Computed properties of ScY2AlO6 (Cm)

This crystal was modelled from ScGa2AlO6 (Cm; itself made from Ga2O3 by substitution) by replacing Ga by Y.

Method
The geometry is from PBE (VASP, 520 eV cutoff) under symmetry constraints. Single-point runs followed with r2SCAN (VASP). Values from the machine-learned potential MACE-MPA-0 follow a separate relaxation.

Computing times, on virtual CPUs of a shared server
Method | k-points | One run
PBE (VASP) | 8×8×4 | 4 min on 1 CPU
r2SCAN (VASP) | 8×8×4 | 6.2 min on 2 CPUs
MACE-MPA-0 | n/a | under 1 s on 1 CPU
One run is the wall time to compute the 10-atom cell from scratch, at fixed geometry with those k-points, plus any analysis of its bands, orbitals and charges, which differs between methods.

An atom moved by 0.9 Å as the cell relaxed, so its bonds may not be those that it was built with.

Structure
The crystal is monoclinic (Cm). Its primitive cell in POSCAR format:
ScY2AlO6
1.0
0 -3.3445 0
1.8658 -1.6723 5.6573
-7.4853 0 -0.0103
O Al Sc Y
6 1 1 2
Direct
0.5053 0.9895 0.2493
0.4581 0.0839 0.7772
0.857 0.2859 0.5311
0.2039 0.5922 0.4419
0.2002 0.5997 0.8305
0.7679 0.4642 0.0957
0.3645 0.271 0.4167
0.855 0.29 0.8286
0.6468 0.7063 0.6595
0.1413 0.7175 0.1696

Y has 6 O at 2.14 to 2.41 Å; Sc has 6 O at 1.94 to 2.49 Å; Al has 4 O at 1.75 to 1.87 Å.

Properties
Band gap (eV): PBE gives 3.82, r2SCAN gives 4.35
Formation energy (eV/atom): PBE gives −3.293, MACE-MPA-0 gives −3.413
Volume per atom (Å³): PBE gives 14.16, MACE-MPA-0 gives 14.18
Bulk modulus (GPa): MACE-MPA-0 gives 85
Harmonic-mean electron mass (m_e): PBE gives 0.616

In PBE the gap is direct; the valence edge is mainly O p.

Stability
At 0 K, MACE-MPA-0 finds no imaginary vibration in a supercell of 80 atoms.